Relaxed structures: TiTaAl4

Films of TiTaAl4 with (010) faces were cut to different thicknesses. Each has the bulk's composition, and bare surfaces. Indices refer to the conventional cell of the ordered crystal (Amm2). The in-plane lattice was held at the bulk's, and all atoms relaxed.

The (010) surface of TiTaAl4 (Amm2), 5.9 Å film, relaxed in PBEsol (Quantum ESPRESSO):
18
Lattice="12.1363 0 0 0 3.967 0 0 0 16.9012" pbc="T T F"
Al 12.129 0 6.442
Al 2.107 1.984 6.421
Al 6.058 1.984 6.395
Al 10.023 1.984 6.478
Ti 8.052 0 6.598
Ta 4.077 0 6.659
Ti 1.927 0 8.451
Al 6.098 0 8.451
Ta 10.238 0 8.451
Al 0.023 1.984 8.451
Al 4 1.984 8.451
Al 8.117 1.984 8.451
Ta 4.077 0 10.242
Ti 8.052 0 10.303
Al 10.023 1.984 10.423
Al 12.129 0 10.459
Al 2.107 1.984 10.48
Al 6.058 1.984 10.506
